Relaxed structures: CsPbFBr2

A uniaxial stress strained CsPbFBr2 along [110]. Positive strain is tensile. Indices refer to the conventional cell of the ordered crystal (P4/mmm). The atoms and the rest of the lattice relaxed, so that the only stress is the imposed one.

CsPbFBr2 (P4/mmm), -0.75% uniaxial strain along [110], relaxed in LDA (VASP):
{"group": "Cmmm", "cell": {"a": 8.286, "b": 8.397, "c": 4.638}, "sites": [["Br", "4f", 0.25, 0.25, 0.5], ["Cs", "2a", 0, 0, 0], ["F", "2b", 0, 0.5, 0], ["Pb", "2c", 0, 0.5, 0.5]]}

CsPbFBr2 (P4/mmm), -1.5% uniaxial strain along [110], relaxed in LDA (VASP):
{"group": "Cmmm", "cell": {"a": 8.223, "b": 8.446, "c": 4.639}, "sites": [["Br", "4f", 0.25, 0.25, 0.5], ["Cs", "2a", 0, 0, 0], ["F", "2b", 0, 0.5, 0], ["Pb", "2c", 0, 0.5, 0.5]]}

CsPbFBr2 (P4/mmm), -2.25% uniaxial strain along [110], relaxed in LDA (VASP):
{"group": "Cmmm", "cell": {"a": 8.161, "b": 8.496, "c": 4.64}, "sites": [["Br", "4f", 0.25, 0.25, 0.5], ["Cs", "2a", 0, 0, 0], ["F", "2b", 0, 0.5, 0], ["Pb", "2c", 0, 0.5, 0.5]]}

CsPbFBr2 (P4/mmm), -2.25% uniaxial strain along [110], other dimensions held, relaxed in LDA (VASP):
{"group": "Cmmm", "cell": {"a": 8.161, "b": 8.349, "c": 4.637}, "sites": [["Br", "4f", 0.25, 0.25, 0.5], ["Cs", "2a", 0, 0, 0], ["F", "2b", 0, 0.5, 0], ["Pb", "2c", 0, 0.5, 0.5]]}
